Tetragonal Rb2TiF5 from first principles

The starting structure is a calculated one from the Alexandria database (agm002389121).

How was it computed?
The geometry is from r2SCAN (VASP, 520 eV cutoff) under symmetry constraints. Values from PBEsol (GPAW) and the machine-learned potential SevenNet-l3i5 follow a separate relaxation.

Computing times, on virtual CPUs of a shared Intel Xeon server
Method | k-points | One run
r2SCAN (VASP) | 6×6×9 | not given
r2SCAN (GPAW) | 6×6×9 | 3.2 min on 8 CPUs
PBEsol (GPAW) | 6×6×9 | 2.6 min on 4 CPUs
rMS-RPBEl (VASP) | 6×6×9 | not given
SevenNet-l3i5 | n/a | under 1 s on 1 CPU
PBEsol+DMFT (w2dynamics) | 10×6×6 | not given
One run is the wall time to compute the 8-atom cell from scratch, at fixed geometry with those k-points, plus any analysis of its bands, orbitals and charges, which differs between methods. DMFT's k-points and times are for primitive cells, which can have fewer atoms, and one run covers its bands and all the iterations of its loop.

r2SCAN tends to overstate a metal's moments. r2SCAN often misses the gap of magnetic compounds like this one. The density of states is a broadened average over interpolated bands, and can be 20% or more from the value at the Fermi level itself. Bulk Rb2TiF5 was computed with parallel spins. At its relaxed geometry under PBEsol, one antiparallel start ends about 130 meV per magnetic atom higher, and no other order was tried.

Where are the atoms?
The crystal is tetragonal, P4/mmm (No. 123), with a = 6.237 Å, c = 3.980 Å. Its sites are F 1b (0, 0, 1/2), 4j (0.221, 0.221, 0); Ti 1a (0, 0, 0); Rb 2e (0, 1/2, 1/2).

What does the calculation predict?
Property | r2SCAN | PBEsol | SevenNet-l3i5
Formation energy (eV/atom) | −3.387 | −3.094 | −3.160
Spin moment per atom (μB) | 0.13 | 0.12 | n/a
Volume per atom (Å³) | 19.35 | 19.09 | 20.70
Bulk modulus (GPa) | n/a | n/a | 19
Density of states at E_F (states/eV per atom) | 0.28 | 0.28 | n/a

It has no band gap in r2SCAN, and the states at the Fermi level are mainly Ti d. The hybrid HSE06 in the program VASP has no result, as it failed a test of convergence. Dynamical mean-field theory (PBEsol+DMFT in w2dynamics; U = 4.6 eV and J = 0.57 eV on Ti d; a static U of 12 eV on F p) describes the paramagnet at 600 K. Such results depend on U and J, and a gap is typically 0.6 eV off. The paramagnet is an insulator, whose states are 92% Ti d just below the gap and 94% just above. It has a gap of about 1.7 eV and unscreened d moments of up to 1.0 μB.

What is known of its stability?
At 0 K, SevenNet-l3i5 finds a vibration that is very soft or unstable.